Relaxed structures: Fe5Co3B8

In Fe5Co3B8, one Co atom in 6 (site 1 of 2) was replaced by Zn, Pd or Pt. All runs used one cell of 32 atoms, in which the atoms and the lattice relaxed.

Fe5Co3B8 (Cm), spin-polarized, relaxed in r2SCAN:
{"group": "Cm", "cell": {"a": 10.772, "b": 5.89, "c": 3.968, "beta": 90.84}, "sites": [["B", "2a", 0.143, 0, 0.6192], ["B", "2a", 0.148, 0.5, 0.6212], ["B", "2a", 0.3864, 0, 0.8772], ["B", "2a", 0.3904, 0.5, 0.8774], ["B", "4b", 0.11, 0.2491, 0.384], ["B", "4b", 0.3557, 0.253, 0.1194], ["Co", "2a", 0.4659, 0.5, 0.3775], ["Co", "4b", 0.2874, 0.2485, 0.6208], ["Fe", "2a", 0.2114, 0.5, 0.1238], ["Fe", "2a", 0.2134, 0, 0.124], ["Fe", "2a", 0.4669, 0, 0.377], ["Fe", "4b", 0.0342, 0.255, 0.8772]]}

Zn substituting for Co (site 1 of 2) in Fe5Co3B8 (Cm), 1 in 6, spin-polarized, relaxed in r2SCAN (doubtful):
32
Lattice="0 -5.8784 0 -5.4474 2.9392 -3.9867 5.4576 -2.9392 -4.0005" pbc="T T T"
Fe -0.335 -4.405 -7.486
Fe -0.335 -1.473 -7.486
B -1.594 -2.939 -6.5
B -1.605 0 -6.48
Zn 0.469 -5.878 -5.551
B -1.253 -4.396 -5.56
B -1.253 -1.482 -5.56
Fe 0.348 -2.939 -5.474
Fe 3.149 -5.878 -4.483
Fe -2.29 -2.939 -4.477
Fe 3.132 -2.939 -4.5
B -3.877 -1.46 -4.481
Fe -2.308 0 -4.482
B -3.877 1.46 -4.481
B 1.631 -4.394 -4.396
B 1.631 -1.484 -4.396
B -4.208 -2.939 -3.624
Fe -0.392 -4.398 -3.536
B 1.212 -2.939 -3.462
Fe -0.392 -1.481 -3.536
B -4.211 0 -3.492
B 1.216 -5.878 -3.44
Co 2.316 -4.41 -2.459
B -1.602 -2.939 -2.461
Co -3.136 -1.471 -2.469
Co 2.316 -1.468 -2.459
B -1.569 0 -2.466
Co -3.136 1.471 -2.469
Co 0.342 -5.878 -1.533
B -1.197 -4.409 -1.534
Fe 0.356 -2.939 -1.498
B -1.197 -1.469 -1.534

Zn substituting for Co (site 1 of 2) in Fe5Co3B8 (Cm), 1 in 6, spin-polarized, relaxed in PBEsol:
32
Lattice="0 -5.995 0 -5.2454 2.9975 -3.9373 5.2303 -2.9975 -3.9169" pbc="T T T"
Fe -0.376 -4.583 -7.352
Fe -0.376 -1.412 -7.352
B -1.495 -2.997 -6.396
B -1.599 0 -6.382
Zn 0.454 -5.995 -5.459
B -1.193 -4.479 -5.431
Fe 0.348 -2.997 -5.384
B -1.193 -1.516 -5.431
Fe 3.006 -5.995 -4.401
Fe -2.193 -2.997 -4.411
Fe 2.963 -2.997 -4.431
B -3.767 -1.483 -4.423
Fe -2.285 0 -4.433
B -3.767 1.483 -4.423
B 1.525 -4.461 -4.34
B 1.525 -1.533 -4.34
B -4.041 -2.997 -3.574
Fe -0.379 -4.589 -3.472
Fe -0.379 -1.406 -3.472
B 1.194 -5.995 -3.37
B 1.08 -2.997 -3.403
B -4.154 0 -3.43
B -1.483 -2.997 -2.452
Co -2.998 -1.502 -2.451
B -1.52 0 -2.45
Co -2.998 1.502 -2.451
Co 2.227 -4.498 -2.424
Co 2.227 -1.497 -2.424
Co 0.351 -5.995 -1.489
B -1.118 -4.498 -1.497
Fe 0.34 -2.997 -1.46
B -1.118 -1.497 -1.497

Pd substituting for Co (site 1 of 2) in Fe5Co3B8 (Cm), 1 in 6, spin-polarized, relaxed in r2SCAN (doubtful):
32
Lattice="0 -5.9084 0 -5.4625 2.9542 -4.0046 5.4773 -2.9542 -4.025" pbc="T T T"
Fe -0.388 -4.39 -7.568
Fe -0.388 -1.519 -7.568
B -1.614 -2.954 -6.502
B -1.626 0 -6.503
Pd 0.433 -5.908 -5.563
B -1.26 -4.408 -5.581
B -1.26 -1.5 -5.581
Fe 0.355 -2.954 -5.515
Fe 3.168 -5.908 -4.509
Fe -2.306 -2.954 -4.501
Fe 3.173 -2.954 -4.513
B -3.879 -1.478 -4.48
Fe -2.322 0 -4.517
B -3.879 1.478 -4.48
B 1.641 -4.411 -4.438
B 1.641 -1.497 -4.438
B -4.231 -2.954 -3.613
Fe -0.37 -4.381 -3.519
B 1.252 -2.954 -3.511
Fe -0.37 -1.527 -3.519
B -4.229 0 -3.515
B 1.241 -5.908 -3.438
Co 2.318 -4.423 -2.474
B -1.624 -2.954 -2.484
Co 2.318 -1.485 -2.474
Co -3.091 -1.434 -2.495
B -1.554 0 -2.483
Co -3.091 1.434 -2.495
B -1.194 -4.434 -1.564
B -1.194 -1.474 -1.564
Co 0.343 -5.908 -1.528
Fe 0.342 -2.954 -1.5

Pd substituting for Co (site 1 of 2) in Fe5Co3B8 (Cm), 1 in 6, spin-polarized, relaxed in PBEsol:
32
Lattice="0 -6.0211 0 -5.2672 3.0106 -3.9607 5.2448 -3.0106 -3.9309" pbc="T T T"
Fe -0.412 -4.492 -7.425
Fe -0.412 -1.529 -7.425
B -1.548 -3.011 -6.407
B -1.596 0 -6.43
Pd 0.396 -6.021 -5.457
B -1.215 -4.483 -5.458
B -1.215 -1.538 -5.458
Fe 0.361 -3.011 -5.425
Fe -2.282 0 -4.466
Fe 3.019 -6.021 -4.419
B 1.535 -4.482 -4.377
Fe -2.238 -3.011 -4.434
Fe 2.999 -3.011 -4.443
B -3.771 -1.498 -4.433
B 1.535 -1.539 -4.377
B -3.771 1.498 -4.433
B -4.089 -3.011 -3.567
B -4.12 0 -3.452
B 1.176 -6.021 -3.379
Fe -0.386 -4.482 -3.444
B 1.143 -3.011 -3.429
Fe -0.386 -1.539 -3.444
B -1.545 -3.011 -2.452
Co -2.968 -1.474 -2.482
B -1.5 0 -2.477
Co -2.968 1.474 -2.482
Co 2.223 -4.519 -2.44
Co 2.223 -1.502 -2.44
Co 0.339 -6.021 -1.492
B -1.137 -4.513 -1.503
Fe 0.365 -3.011 -1.473
B -1.137 -1.508 -1.503

Pt substituting for Co (site 1 of 2) in Fe5Co3B8 (Cm), 1 in 6, spin-polarized, relaxed in r2SCAN (doubtful):
32
Lattice="0 -5.9185 0 -5.469 2.9593 -4.0038 5.4866 -2.9593 -4.0282" pbc="T T T"
Fe -0.396 -4.388 -7.578
Fe -0.396 -1.531 -7.578
B -1.614 -2.959 -6.501
B -1.638 0 -6.506
Pt 0.43 -5.919 -5.57
B -1.263 -4.413 -5.579
B -1.263 -1.505 -5.579
Fe 0.363 -2.959 -5.523
Fe 3.182 -5.919 -4.513
Fe -2.308 -2.959 -4.499
Fe 3.187 -2.959 -4.513
B -3.885 -1.482 -4.478
Fe -2.334 0 -4.518
B -3.885 1.482 -4.478
B 1.648 -4.417 -4.443
B 1.648 -1.502 -4.443
B -4.24 -2.959 -3.604
Fe -0.369 -4.385 -3.513
B 1.256 -2.959 -3.516
Fe -0.369 -1.533 -3.513
B -4.237 0 -3.516
B 1.245 -5.919 -3.43
Co 2.322 -4.432 -2.477
B -1.62 -2.959 -2.487
Co 2.322 -1.486 -2.477
Co -3.086 -1.432 -2.497
B -1.552 0 -2.48
Co -3.086 1.432 -2.497
B -1.191 -4.441 -1.567
B -1.191 -1.477 -1.567
Co 0.345 -5.919 -1.523
Fe 0.345 -2.959 -1.501

Pt substituting for Co (site 1 of 2) in Fe5Co3B8 (Cm), 1 in 6, spin-polarized, relaxed in PBEsol:
32
Lattice="0 -6.0374 0 -5.2798 3.0187 -3.9585 5.2557 -3.0187 -3.9266" pbc="T T T"
Fe -0.417 -4.479 -7.425
Fe -0.417 -1.558 -7.425
B -1.559 -3.019 -6.4
B -1.611 0 -6.432
Pt 0.383 -6.037 -5.459
B -1.229 -4.489 -5.449
Fe 0.365 -3.019 -5.423
B -1.229 -1.548 -5.449
Fe -2.297 0 -4.46
Fe 3.028 -6.037 -4.419
B 1.545 -4.491 -4.373
Fe -2.251 -3.019 -4.429
Fe 3.011 -3.019 -4.436
B -3.781 -1.502 -4.429
B 1.545 -1.546 -4.373
B -3.781 1.502 -4.429
B -4.103 -3.019 -3.562
B -4.123 0 -3.453
B 1.178 -6.037 -3.369
Fe -0.384 -4.483 -3.439
B 1.15 -3.019 -3.427
Fe -0.384 -1.555 -3.439
B -1.546 -3.019 -2.455
Co -2.967 -1.474 -2.477
B -1.501 0 -2.474
Co -2.967 1.474 -2.477
Co 2.228 -4.531 -2.438
Co 2.228 -1.506 -2.438
Co 0.337 -6.037 -1.488
B -1.137 -4.525 -1.503
Fe 0.368 -3.019 -1.475
B -1.137 -1.513 -1.503
